Relaxed structures: CaMgAg4

In CaMgAg4, every Mg atom was replaced by Al, Zn or Cd. Each began in the structure of CaMgAg4, and the atoms and the lattice relaxed within its symmetry.

CaMgAg4 (F-43m), relaxed in LDA (VASP):
{"group": "F-43m", "cell": {"a": 7.713}, "sites": [["Ag", "16e", 0.1246, 0.1246, 0.6246], ["Ca", "4a", 0, 0, 0], ["Mg", "4c", 0.25, 0.25, 0.25]]}

CaMgAg4 (F-43m), relaxed in rSCAN (VASP):
{"group": "F-43m", "cell": {"a": 7.899}, "sites": [["Ag", "16e", 0.1246, 0.1246, 0.6246], ["Ca", "4a", 0, 0, 0], ["Mg", "4c", 0.25, 0.25, 0.25]]}

CaAlAg4 (F-43m), relaxed in PBEsol (our DFT code):
{"group": "F-43m", "cell": {"a": 7.727}, "sites": [["Ag", "16e", 0.1246, 0.1246, 0.6246], ["Al", "4c", 0.25, 0.25, 0.25], ["Ca", "4a", 0, 0, 0]]}

CaAlAg4 (F-43m), relaxed in LDA (VASP):
{"group": "F-43m", "cell": {"a": 7.634}, "sites": [["Ag", "16e", 0.1246, 0.1246, 0.6246], ["Al", "4c", 0.25, 0.25, 0.25], ["Ca", "4a", 0, 0, 0]]}

CaAlAg4 (F-43m), relaxed in rSCAN (VASP):
{"group": "F-43m", "cell": {"a": 7.806}, "sites": [["Ag", "16e", 0.1246, 0.1246, 0.6246], ["Al", "4c", 0.25, 0.25, 0.25], ["Ca", "4a", 0, 0, 0]]}

CaAlAg4 (F-43m), relaxed in r2SCAN-L (VASP):
{"group": "F-43m", "cell": {"a": 7.848}, "sites": [["Ag", "16e", 0.1247, 0.1247, 0.6247], ["Al", "4c", 0.25, 0.25, 0.25], ["Ca", "4a", 0, 0, 0]]}

CaZnAg4 (F-43m), unstable to distortion according to a learned potential, relaxed in PBEsol (our DFT code):
{"group": "F-43m", "cell": {"a": 7.73}, "sites": [["Ag", "16e", 0.1246, 0.1246, 0.6246], ["Ca", "4a", 0, 0, 0], ["Zn", "4c", 0.25, 0.25, 0.25]]}

CaZnAg4 (F-43m), unstable to distortion according to a learned potential, relaxed in LDA (VASP):
{"group": "F-43m", "cell": {"a": 7.624}, "sites": [["Ag", "16e", 0.1246, 0.1246, 0.6246], ["Ca", "4a", 0, 0, 0], ["Zn", "4c", 0.25, 0.25, 0.25]]}

CaZnAg4 (F-43m), unstable to distortion according to a learned potential, relaxed in rSCAN (VASP):
{"group": "F-43m", "cell": {"a": 7.809}, "sites": [["Ag", "16e", 0.1246, 0.1246, 0.6246], ["Ca", "4a", 0, 0, 0], ["Zn", "4c", 0.25, 0.25, 0.25]]}

CaZnAg4 (F-43m), unstable to distortion according to a learned potential, relaxed in r2SCAN-L (VASP):
{"group": "F-43m", "cell": {"a": 7.868}, "sites": [["Ag", "16e", 0.1247, 0.1247, 0.6247], ["Ca", "4a", 0, 0, 0], ["Zn", "4c", 0.25, 0.25, 0.25]]}

CaCdAg4 (F-43m), relaxed in PBEsol (our DFT code):
{"group": "F-43m", "cell": {"a": 7.791}, "sites": [["Ag", "16e", 0.1247, 0.1247, 0.6247], ["Ca", "4a", 0, 0, 0], ["Cd", "4c", 0.25, 0.25, 0.25]]}

CaCdAg4 (F-43m), relaxed in LDA (VASP):
{"group": "F-43m", "cell": {"a": 7.685}, "sites": [["Ag", "16e", 0.1247, 0.1247, 0.6247], ["Ca", "4a", 0, 0, 0], ["Cd", "4c", 0.25, 0.25, 0.25]]}

CaCdAg4 (F-43m), relaxed in rSCAN (VASP):
{"group": "F-43m", "cell": {"a": 7.879}, "sites": [["Ag", "16e", 0.1247, 0.1247, 0.6247], ["Ca", "4a", 0, 0, 0], ["Cd", "4c", 0.25, 0.25, 0.25]]}

CaCdAg4 (F-43m), relaxed in r2SCAN-L (VASP):
{"group": "F-43m", "cell": {"a": 7.932}, "sites": [["Ag", "16e", 0.1248, 0.1248, 0.6248], ["Ca", "4a", 0, 0, 0], ["Cd", "4c", 0.25, 0.25, 0.25]]}

CaZnAg4 (F-43m), held on the lattice of CaMgAg4, relaxed in r2SCAN (our DFT code):
{"group": "F-43m", "cell": {"a": 7.898}, "sites": [["Ag", "16e", 0.1246, 0.1246, 0.6246], ["Ca", "4a", 0, 0, 0], ["Zn", "4c", 0.25, 0.25, 0.25]]}

CaZnAg4 (F-43m), held on the lattice of CaMgAg4, relaxed in PBEsol (our DFT code):
{"group": "F-43m", "cell": {"a": 7.818}, "sites": [["Ag", "16e", 0.1246, 0.1246, 0.6246], ["Ca", "4a", 0, 0, 0], ["Zn", "4c", 0.25, 0.25, 0.25]]}

CaZnAg4 (F-43m), held on the lattice of CaMgAg4, relaxed in LDA (VASP):
{"group": "F-43m", "cell": {"a": 7.713}, "sites": [["Ag", "16e", 0.1246, 0.1246, 0.6246], ["Ca", "4a", 0, 0, 0], ["Zn", "4c", 0.25, 0.25, 0.25]]}

CaZnAg4 (F-43m), held on the lattice of CaMgAg4, relaxed in rSCAN (VASP):
{"group": "F-43m", "cell": {"a": 7.898}, "sites": [["Ag", "16e", 0.1246, 0.1246, 0.6246], ["Ca", "4a", 0, 0, 0], ["Zn", "4c", 0.25, 0.25, 0.25]]}

CaZnAg4 (F-43m), held on the lattice of CaMgAg4, relaxed in r2SCAN-L (VASP):
{"group": "F-43m", "cell": {"a": 7.937}, "sites": [["Ag", "16e", 0.1247, 0.1247, 0.6247], ["Ca", "4a", 0, 0, 0], ["Zn", "4c", 0.25, 0.25, 0.25]]}
